Relaxed structures from a DFT study of InGaZnO4 (R3m) with Sb on 4% of the Ga sites (4.9×10²⁰ cm⁻³); crystal with Ga and Zn in separate layers, periodic array of neutral dopants, at the undoped r2SCAN lattice

They can include metastable forms, forms that only their symmetry keeps from distorting, and reference structures, such as a clean host or a free molecule. Many lattices were held, and may come from another functional.

A doped cell (24 Ga, 25 In, 100 O, 1 Sb and 25 Zn atoms), relaxed in r2SCAN on the undoped crystal's lattice:
175
Lattice="0 -9.557 -8.5883 8.2766 -4.7785 8.5883 -8.2766 -4.7785 8.5883" pbc="T T T"
Sb -1.655 -10.513 -6.101
Ga 1.727 -10.524 -6.057
O 0.162 -9.464 -6.092
Ga 0.026 -7.577 -6.057
O 1.657 -10.518 -4.096
O -0.004 -7.642 -4.096
O -1.655 -10.513 -3.977
In 4.968 -12.422 -3.054
In 0.003 -3.822 -3.054
In -4.973 -12.428 -3.033
In -1.655 -12.45 -2.967
In 1.663 -12.428 -3.033
In 3.318 -9.559 -3.042
In -3.333 -9.544 -2.967
In 0.022 -9.544 -2.967
In -1.655 -6.681 -3.033
In 1.657 -6.682 -3.042
O -3.331 -11.48 -1.952
O 0.02 -11.48 -1.952
O 3.318 -11.468 -1.982
O -1.655 -8.578 -1.952
O 1.676 -8.59 -1.97
O 0.004 -5.728 -1.982
Zn -8.211 -14.298 -0.057
Zn 4.901 -14.298 -0.057
Zn -1.655 -2.942 -0.057
Zn -3.318 -11.473 0.011
Zn 0.007 -11.473 0.011
Zn 3.307 -11.457 -0.017
Zn -1.655 -8.593 0.011
Zn 1.66 -8.599 -0.003
Zn 0.008 -5.743 -0.017
O 4.967 -12.402 0.547
O 3.315 -9.549 0.55
O 1.665 -6.69 0.55
O 0.02 -3.833 0.547
O -4.977 -12.431 0.562
O -1.655 -12.428 0.555
O 1.667 -12.431 0.562
O -3.314 -9.555 0.555
O 0.003 -9.555 0.555
O -1.655 -6.677 0.562
Ga -3.292 -15.298 2.523
Ga -0.019 -15.298 2.523
Ga 3.238 -15.303 2.531
O -4.926 -14.335 2.514
O -1.655 -14.333 2.504
O 1.616 -14.335 2.514
O 4.804 -14.242 2.496
Ga -4.964 -12.423 2.527
Ga -1.655 -12.423 2.526
Ga 1.654 -12.423 2.527
Ga 4.94 -12.356 2.531
O -3.309 -11.468 2.503
O -0.001 -11.468 2.503
O 6.621 -11.45 2.508
O -6.601 -11.434 2.514
O 3.29 -11.434 2.514
Ga -3.31 -9.558 2.526
Ga -0.001 -9.558 2.526
Ga -6.618 -9.537 2.523
Ga 3.307 -9.537 2.523
Ga 6.621 -9.541 2.52
O -4.964 -8.603 2.504
O -1.655 -8.603 2.503
O 1.653 -8.603 2.504
O 4.965 -8.594 2.508
Ga -4.981 -6.703 2.523
Ga -1.655 -6.692 2.527
Ga 1.671 -6.703 2.523
Ga 4.971 -6.687 2.52
O -3.33 -5.769 2.514
O 0.019 -5.769 2.514
O 3.316 -5.739 2.508
Ga -3.357 -3.88 2.531
Ga 0.046 -3.88 2.531
Ga 3.325 -3.831 2.52
O -1.655 -3.054 2.496
O 1.671 -2.876 2.508
O -3.302 -15.294 4.477
O -0.008 -15.294 4.477
O 3.309 -15.296 4.492
O -4.968 -12.425 4.476
O -1.655 -12.424 4.475
O 1.657 -12.425 4.476
O 4.97 -12.42 4.492
O -3.311 -9.557 4.475
O 0 -9.557 4.475
O 6.621 -9.557 4.47
O -6.619 -9.548 4.477
O 3.309 -9.548 4.477
O -4.972 -6.696 4.477
O -1.655 -6.688 4.476
O 1.662 -6.696 4.477
O 4.972 -6.687 4.472
O -3.316 -3.822 4.492
O 0.005 -3.822 4.492
O 3.311 -3.823 4.47
In -0.002 -17.201 5.535
In 1.648 -14.338 5.546
In -3.31 -11.468 5.546
In 0 -11.468 5.546
In 3.309 -11.461 5.546
In -1.655 -8.602 5.546
In 4.963 -8.601 5.535
In -6.621 -5.737 5.535
In -3.317 -5.74 5.546
In 0.006 -5.74 5.546
In 3.31 -5.737 5.535
In -1.655 -14.336 5.551
In -4.966 -8.601 5.551
In 1.655 -8.601 5.551
In 6.621 -5.734 5.562
O -1.655 -16.248 6.6
O 1.648 -16.246 6.606
O -3.309 -13.377 6.604
O -0.002 -13.377 6.604
O 3.29 -13.368 6.618
O -4.963 -10.512 6.604
O -1.655 -10.513 6.603
O 1.652 -10.512 6.604
O 4.961 -10.507 6.606
O 6.621 -7.664 6.582
O -6.622 -7.645 6.6
O -3.309 -7.648 6.604
O -0.001 -7.648 6.604
O 3.312 -7.645 6.6
O -4.969 -4.785 6.606
O -1.655 -4.802 6.618
O 1.658 -4.785 6.606
O 4.95 -4.769 6.582
Zn -1.655 -16.237 8.566
Zn 1.659 -16.236 8.571
Zn -3.31 -13.376 8.572
Zn -0.001 -13.376 8.572
Zn 3.306 -13.377 8.585
Zn -4.962 -10.514 8.572
Zn -1.655 -10.513 8.572
Zn 1.651 -10.514 8.572
Zn 4.958 -10.522 8.571
Zn -6.613 -7.65 8.566
Zn 3.302 -7.65 8.566
Zn -3.307 -7.648 8.572
Zn -0.003 -7.648 8.572
Zn -4.954 -4.781 8.571
Zn -1.655 -4.784 8.585
Zn 1.644 -4.781 8.571
O 6.621 -5.734 8.932
O -0.001 -17.18 9.135
O -1.655 -14.326 9.138
O 1.651 -14.327 9.138
O -3.309 -11.467 9.136
O -0.002 -11.467 9.136
O 3.301 -11.469 9.138
O -4.958 -8.606 9.138
O -1.655 -8.603 9.136
O 1.647 -8.606 9.138
O 4.946 -8.612 9.135
O -6.602 -5.746 9.135
O -3.305 -5.742 9.138
O -0.005 -5.742 9.138
O 3.292 -5.746 9.135
O 0.001 -13.373 11.096
Ga -0.005 -11.465 11.109
O -1.655 -10.513 11.084
O 1.65 -10.518 11.096
Ga -1.655 -8.608 11.109
Ga 1.641 -8.609 11.108
O 3.295 -7.655 11.096
O -3.304 -7.648 11.096
O -0.007 -7.648 11.096
O -0.006 -11.465 13.061
O -1.655 -8.608 13.061
O 1.655 -8.601 13.058
O 0.016 -9.548 15.171
